Cubic Mn2Fe2Hg9 from first principles

The starting structure is that of Fe4Zn9 (I-43m), with the Fe on one of its sites replaced by Mn, and Zn replaced by Hg.

VASP relaxed the atoms and the lattice in PBE, with PBE PAW potentials (Mn_pv, Fe_pv, Hg), a 520 eV cutoff, Gaussian smearing of 0.1 eV and 4×4×4 k-points along the computed cell's own vectors. The spins are collinear and spin–orbit coupling is left out, so no moment has an orbital part. An atom's moment is the part within a sphere round it, so the atoms' moments needn't add up to the cell's. In a test, such moments on V to Ni lay typically 0.2 to 0.4 μB from measured ordered moments. In a test, a search of spin orders like the one below ended with antiparallel spins for three in four known antiferromagnets, and with parallel ones for seven in eight ferromagnets.

Computing times, on virtual CPUs of a shared Intel Xeon server
Method | k-points | Work | Runs | Total CPU time
PBE (VASP) | 4×4×4 | 1 cell of 26 atoms, relaxed | 4 | 5.3 h
A total includes any relaxation, mostly from another method's geometry, and further runs for band edges, spin states, other properties or references, whose cells and meshes can differ.

The PBE formation energy is against the pure elements, each relaxed by the same method, and has no fitted corrections. In a test on known compounds, such values lay typically 0.05 eV per atom from measured enthalpies, and over 0.18 in one case of ten.

The crystal is cubic, I-43m (No. 217), with a = 10.154 Å. These and the sites are of the conventional cell, and the computed one has 26 atoms.

Element | Site | Position | Spin moment in PBE (μB)
Mn | 8c | 0.0944, 0.0944, 0.9056 | 3.38
Fe | 8c | 0.1534, 0.1534, 0.1534 | 2.66
Hg | 24g | 0.2032, 0.2032, 0.4322 | −0.02
Hg | 12e | 0, 0, 0.3529 | −0.03

Net spin moment of the 26-atom cell: PBE gives 23.78 μB
Formation energy: PBE gives 0.260 eV/atom
Volume: PBE gives 20.13 Å³ per atom

In PBE the state given has parallel spins, and no gap or one of under 0.1 eV. Its spins started with sizes of 4 μB on Mn and 3 μB on Fe. The crystal was first relaxed from a start with parallel spins, and two other patterns of signs were then tried at that geometry. The first state is the one given. The nearest other had antiparallel spins that don't cancel, with a net moment of 18.49 μB for this cell, and lay within 1 meV per atom of Fe or Mn of it, above or below. So small a difference leaves the true order open. The relaxation kept the symmetry of the atoms and their starting spins. Any distortions of under 0.02 Å were then averaged out.

As the formation energy is positive, the crystal is unstable against its elements in this method.